Relaxed structures: Mg3Zn3S5Se

One point defect at a time was put into Mg3Zn3S5Se: Zn vacancy (site 2 of 3); Se vacancy. The perfect cell has 48 atoms. Its lattice was held, and the atoms relaxed.

A neutral Zn vacancy (site 2 of 3) in Mg3Zn3S5Se (P3m1), 48-atom cell, spin-polarized, relaxed in PBEsol:
{"group": "P3m1", "cell": {"a": 7.836, "c": 19.306}, "sites": [["Mg", "1a", 0, 0, 0.6724], ["Mg", "1b", "1/3", "2/3", 0.1682], ["Mg", "1c", "2/3", "1/3", 0.9969], ["Mg", "3d", 0.012, 0.506, 0.6745], ["Mg", "3d", 0.1654, 0.3308, 0.9973], ["Mg", "3d", 0.3339, 0.167, 0.1697], ["S", "1a", 0, 0, 0.2142], ["S", "1b", "1/3", "2/3", 0.0418], ["S", "1b", "1/3", "2/3", 0.7229], ["S", "1c", "2/3", "1/3", 0.3717], ["S", "1c", "2/3", "1/3", 0.8695], ["S", "3d", 0.0008, 0.5004, 0.2143], ["S", "3d", 0.1559, 0.3119, 0.8711], ["S", "3d", 0.1667, 0.3333, 0.3712], ["S", "3d", 0.3348, 0.1674, 0.0438], ["S", "3d", 0.3354, 0.1677, 0.7117], ["Se", "1a", 0, 0, 0.537], ["Se", "3d", 0.0008, 0.5004, 0.5382], ["Zn", "1a", 0, 0, 0.3339], ["Zn", "1c", "2/3", "1/3", 0.4917], ["Zn", "3d", 0, 0.5, 0.334], ["Zn", "3d", 0.1671, 0.3341, 0.4907], ["Zn", "3d", 0.3329, 0.1665, 0.8319]]}

A neutral Se vacancy in Mg3Zn3S5Se (P3m1), 48-atom cell, relaxed in PBEsol:
47
Lattice="3.9179 -6.786 0 -7.8358 0 0 0 0 -19.3064" pbc="T T T"
Mg -3.913 -4.513 -19.267
Mg -5.871 -1.123 -19.267
Mg -1.938 -1.113 -19.268
Mg 0.016 -4.508 -19.2
S -3.866 -4.494 -16.803
S -5.832 -1.089 -16.803
S -1.902 -1.09 -16.793
S 0.066 -4.478 -16.715
Zn -3.871 -2.227 -16.092
Zn -1.922 -5.626 -16.045
Zn 2.046 -5.63 -16.006
Zn 0.058 -2.187 -16.006
S -3.883 -2.234 -13.779
S -1.911 -5.62 -13.712
S 2.121 -5.643 -13.664
S 0.083 -2.115 -13.664
Mg 0.093 -6.748 -12.974
Mg -1.887 -3.32 -12.974
Mg -5.834 -3.36 -12.847
Mg -3.777 -6.696 -12.55
Se -0.065 -6.732 -10.405
Se -1.951 -3.47 -10.405
Se -5.742 -3.309 -10.297
Zn -3.78 -5.072 -9.681
Zn -6.278 -0.744 -9.681
Zn 0.122 -4.447 -9.542
Zn -2.435 -1.402 -9.36
S -3.961 -4.616 -7.31
S -5.981 -1.118 -7.309
S -0.041 -4.544 -7.219
S -2.05 -1.18 -7.145
Zn 1.934 -3.404 -6.592
Zn -2.032 -3.486 -6.503
Zn -4.037 -0.011 -6.503
Zn -0.039 -0.019 -6.458
S -2.004 -3.435 -4.171
S 1.943 -3.398 -4.236
S -3.98 -0.012 -4.17
S -0.061 -0.031 -4.139
Mg -2.013 -5.682 -3.273
Mg 1.9 -5.647 -3.318
Mg -3.951 -2.277 -3.309
Mg -0.026 -2.311 -3.318
S -1.94 -5.637 -0.816
S 1.954 -5.633 -0.847
S 0.011 -2.268 -0.847
S -3.906 -2.249 -0.845
